Relaxed structures: Sr3Pt4Zn4

The amount of Ba in Sr3Pt4Zn4 was varied, by putting it in place of one Sr atom in cells of 44 and 22 atoms. In each cell the atoms and the lattice relaxed.

Sr3Pt4Zn4 (I-43m), relaxed in PBEsol (our DFT code):
{"group": "I-43m", "cell": {"a": 7.742}, "sites": [["Pt", "8c", 0.1944, 0.1944, 0.8056], ["Sr", "6b", 0, 0, 0.5], ["Zn", "8c", 0.123, 0.123, 0.123]]}

Sr3Pt4Zn4 (I-43m), relaxed in MS0 (VASP):
{"group": "I-43m", "cell": {"a": 7.783}, "sites": [["Pt", "8c", 0.1926, 0.1926, 0.8074], ["Sr", "6b", 0, 0, 0.5], ["Zn", "8c", 0.1252, 0.1252, 0.1252]]}

Sr3Pt4Zn4 (I-43m), relaxed in HSE06 (our DFT code):
{"group": "I-43m", "cell": {"a": 7.857}, "sites": [["Pt", "8c", 0.1929, 0.1929, 0.8071], ["Sr", "6b", 0, 0, 0.5], ["Zn", "8c", 0.1244, 0.1244, 0.1244]]}

Ba substituting for Sr in Sr3Pt4Zn4 (I-43m), 8.33% Ba, relaxed in r2SCAN (our DFT code):
{"group": "I-4m2", "cell": {"a": 11.02, "c": 15.709}, "sites": [["Ba", "2b", 0, 0, 0.5], ["Pt", "8i", 0, 0.1943, 0.1512], ["Pt", "8i", 0, 0.1963, 0.6575], ["Pt", "8i", 0, 0.3056, 0.4021], ["Pt", "8i", 0, 0.3071, 0.904], ["Sr", "2a", 0, 0, 0], ["Sr", "2c", 0, 0.5, 0.25], ["Sr", "2d", 0, 0.5, 0.75], ["Sr", "8g", 0.2475, 0.2475, 0], ["Sr", "8h", 0.2496, 0.2504, 0.25], ["Zn", "8i", 0, 0.1233, 0.814], ["Zn", "8i", 0, 0.1242, 0.3084], ["Zn", "8i", 0, 0.3746, 0.5613], ["Zn", "8i", 0, 0.378, 0.0613]]}

Ba substituting for Sr in Sr3Pt4Zn4 (I-43m), 8.33% Ba, relaxed in PBEsol (our DFT code):
{"group": "I-4m2", "cell": {"a": 10.94, "c": 15.588}, "sites": [["Ba", "2b", 0, 0, 0.5], ["Pt", "8i", 0, 0.1947, 0.1511], ["Pt", "8i", 0, 0.1966, 0.6568], ["Pt", "8i", 0, 0.3052, 0.4019], ["Pt", "8i", 0, 0.3065, 0.9037], ["Sr", "2a", 0, 0, 0], ["Sr", "2c", 0, 0.5, 0.25], ["Sr", "2d", 0, 0.5, 0.75], ["Sr", "8g", 0.2478, 0.2478, 0], ["Sr", "8h", 0.2496, 0.2504, 0.25], ["Zn", "8i", 0, 0.1229, 0.8135], ["Zn", "8i", 0, 0.1236, 0.3085], ["Zn", "8i", 0, 0.3752, 0.5609], ["Zn", "8i", 0, 0.3783, 0.0611]]}

Ba substituting for Sr in Sr3Pt4Zn4 (I-43m), 8.33% Ba, relaxed in HSE06 (our DFT code):
{"group": "I-4m2", "cell": {"a": 11.104, "c": 15.819}, "sites": [["Ba", "2b", 0, 0, 0.5], ["Pt", "8i", 0, 0.1934, 0.1517], ["Pt", "8i", 0, 0.1954, 0.6578], ["Pt", "8i", 0, 0.3066, 0.4025], ["Pt", "8i", 0, 0.3078, 0.9044], ["Sr", "2a", 0, 0, 0], ["Sr", "2c", 0, 0.5, 0.25], ["Sr", "2d", 0, 0.5, 0.75], ["Sr", "8g", 0.2475, 0.2475, 0], ["Sr", "8h", 0.2496, 0.2504, 0.25], ["Zn", "8i", 0, 0.124, 0.8142], ["Zn", "8i", 0, 0.1248, 0.309], ["Zn", "8i", 0, 0.374, 0.5617], ["Zn", "8i", 0, 0.3771, 0.0617]]}

Ba substituting for Sr in Sr3Pt4Zn4 (I-43m), 16.7% Ba, relaxed in r2SCAN (our DFT code):
{"group": "P-42m", "cell": {"a": 7.793, "c": 7.909}, "sites": [["Ba", "1c", 0, 0, 0.5], ["Pt", "4n", 0.196, 0.196, 0.8116], ["Pt", "4n", 0.3072, 0.3072, 0.3069], ["Sr", "1d", 0.5, 0.5, 0], ["Sr", "2e", 0, 0.5, 0], ["Sr", "2f", 0, 0.5, 0.5], ["Zn", "4n", 0.1249, 0.1249, 0.1218], ["Zn", "4n", 0.3754, 0.3754, 0.6224]]}

Ba substituting for Sr in Sr3Pt4Zn4 (I-43m), 16.7% Ba, relaxed in PBEsol (our DFT code):
{"group": "P-42m", "cell": {"a": 7.737, "c": 7.845}, "sites": [["Ba", "1c", 0, 0, 0.5], ["Pt", "4n", 0.1961, 0.1961, 0.8106], ["Pt", "4n", 0.3068, 0.3068, 0.3061], ["Sr", "1d", 0.5, 0.5, 0], ["Sr", "2e", 0, 0.5, 0], ["Sr", "2f", 0, 0.5, 0.5], ["Zn", "4n", 0.1242, 0.1242, 0.1216], ["Zn", "4n", 0.3758, 0.3758, 0.6217]]}

Ba substituting for Sr in Sr3Pt4Zn4 (I-43m), 16.7% Ba, relaxed in HSE06 (our DFT code):
{"group": "P-42m", "cell": {"a": 7.854, "c": 7.966}, "sites": [["Ba", "1c", 0, 0, 0.5], ["Pt", "4n", 0.195, 0.195, 0.8126], ["Pt", "4n", 0.3081, 0.3081, 0.3078], ["Sr", "1d", 0.5, 0.5, 0], ["Sr", "2e", 0, 0.5, 0], ["Sr", "2f", 0, 0.5, 0.5], ["Zn", "4n", 0.1255, 0.1255, 0.1229], ["Zn", "4n", 0.3745, 0.3745, 0.6232]]}
